Tetragonal SrMnCoP2 from first principles

SrMnCoP2 was built from SrMnIrP2 (I-4m2) by replacing Ir by Co.

How was it computed?
PBEsol: plane-wave DFT, gave the structure
HSE06: hybrid DFT, relaxed for itself
PET-OMat-S: machine-learned potential, relaxed for itself
r2SCAN: meta-GGA DFT, relaxed for itself

Computing times, on virtual CPUs of a shared Intel Xeon server
Method | k-points | One run
PBEsol | 9×9×9 | 1.9 min on 1 CPU
r2SCAN | 9×9×9 | 2.2 min on 1 CPU
HSE06 | 7×7×7 | 2.4 min on 4 CPUs
PET-OMat-S | n/a | under 1 s on 1 CPU
PBEsol+DMFT (w2dynamics) | 12×12×12 | not given
One run is the wall time to compute the 5-atom cell from scratch, at fixed geometry with those k-points, plus any analysis of its bands, orbitals and charges, which differs between methods. DMFT's k-points and times are for primitive cells, which can have fewer atoms, and one run covers its bands and all the iterations of its loop.

The properties listed below are for a state with no moment on Co or Mn. The formation energy's elemental references include antiferromagnetic fcc Mn and orthorhombic P. HSE06 tends to make a metal's bands too wide and its moments too large, so a GGA is often nearer to measurement. The density of states is a broadened average over interpolated bands, and can be 20% or more from the value at the Fermi level itself.

Where are the atoms?
Tetragonal, I-4m2 (No. 119), with a = 3.781 Å, c = 11.189 Å
P 4e (0, 0, 0.3485)
Mn 2d (1/2, 0, 1/4)
Sr 2a (0, 0, 0)
Co 2c (0, 1/2, 1/4)

What does the calculation predict?
Property | PBEsol | HSE06 | PET-OMat-S | r2SCAN
Formation energy (eV/atom) | −0.921 | −0.406 | −0.860 | −0.818
Volume per atom (Å³) | 15.99 | 16.18 | 16.85 | 16.53
Bulk modulus (GPa) | 96 | n/a | 74 | 97
Density of states at E_F (states/eV per atom) | 0.50 | 0.30 | n/a | 0.50
Shear modulus (GPa) | 63 | n/a | 48 | 60
Debye temperature from elasticity (K) | 444 | n/a | 393 | 438
Highest phonon at Γ (cm⁻¹) | 434 | 441 | 408 | 432

It has no band gap in PBEsol, and the states at the Fermi level are mainly Mn d and Co d. It has none in HSE06 either. Dynamical mean-field theory (PBEsol+DMFT in w2dynamics; U = 7.3 eV and J = 0.88 eV on Co d; U = 6 eV and J = 0.76 eV on Mn d; a static U of 2 eV on P p) describes the paramagnet at 600 K. Such results depend on U and J, and some true Mott insulators stay metals. The paramagnet is a Fermi liquid. It has a mass enhancement of 1.4 and no large unscreened d moment.

What is known of its stability?
At 0 K, PBEsol finds no imaginary vibration at the zone centre.